GaSb2BP4 (Pm)

This crystal was built from GaAl2BN4 (Pm; itself made from BN by substitution) by replacing N by P, then replacing Al by In, then replacing In by Sb.

How was it computed?
r2SCAN: meta-GGA DFT (our DFT code), gave the structure
G0W0@HSE06: many-body GW (VASP), at the r2SCAN geometry

Computing times, on virtual CPUs of a shared AMD EPYC server
Method | k-points | One run
r2SCAN (our DFT code) | 7×11×5 | 2.2 min on 1 CPU
r2SCAN (VASP) | 7×11×5 | not given
LAK (VASP) | 7×11×5 | not given
MGGAC (VASP) | 7×11×5 | not given
SCAN0 (VASP) | 4×6×3 | not given
HSE06 (our DFT code) | 7×10×5 | 62 s on 8 CPUs
G0W0@HSE06 (VASP) | 4×4×2 | not given
evGW0@r2SCAN (VASP) | 3×3×2 | not given
One run is the wall time to compute the 8-atom cell from scratch, at fixed geometry with those k-points, plus any analysis of its bands, orbitals and charges, which differs between methods.

The cell's proportions changed by 37% as it relaxed. The G0W0@HSE06 k-mesh misses a band edge, which was reached by a step of 0.21 eV along the r2SCAN bands. Spin-orbit coupling is left out of the properties listed below, though the crystal holds Sb. The formation energy's elemental references include orthorhombic P.

Where are the atoms?
data_GaSb2BP4
_symmetry_space_group_name_H-M 'Pm'
_symmetry_Int_Tables_number 6
_cell_length_a 5.106
_cell_length_b 3.637
_cell_length_c 9.74
_cell_angle_alpha 90
_cell_angle_beta 98.06
_cell_angle_gamma 90
loop_
_atom_site_label
_atom_site_fract_x
_atom_site_fract_y
_atom_site_fract_z
B1 0.9917 0 0.5275
P1 0.7703 0.5 0.9389
P2 0.1206 0 0.3462
P3 0.7796 0.5 0.5283
P4 0.2492 0 0.6971
Sb1 0.1104 0 0.9436
Sb2 0.4415 0.5 0.304
Ga1 0.5366 0.5 0.7144

What is known of its stability?
At 0 K, r2SCAN finds no imaginary vibration at the zone centre, though the machine-learned potential PET-OMat-S finds almost no stiffness against one strain.

What does the calculation predict?
Property | Method and value
Band gap (eV) | r2SCAN gives 1.06, G0W0@HSE06 gives 1.65
Formation energy (eV/atom) | r2SCAN gives −0.067
Volume per atom (Å³) | r2SCAN gives 22.39

In r2SCAN the gap is nearly direct; the valence edge is mainly P p. The self-consistent evGW0@r2SCAN in the program VASP gives a band gap of 1.60 eV. SCAN0 typically makes a semiconductor's gap 0.7 eV too wide. The hybrid SCAN0 in the program VASP disagrees on the band gap, giving 2.25 eV. PBEsol in our DFT code disagrees on the band gap, giving 0.50 eV.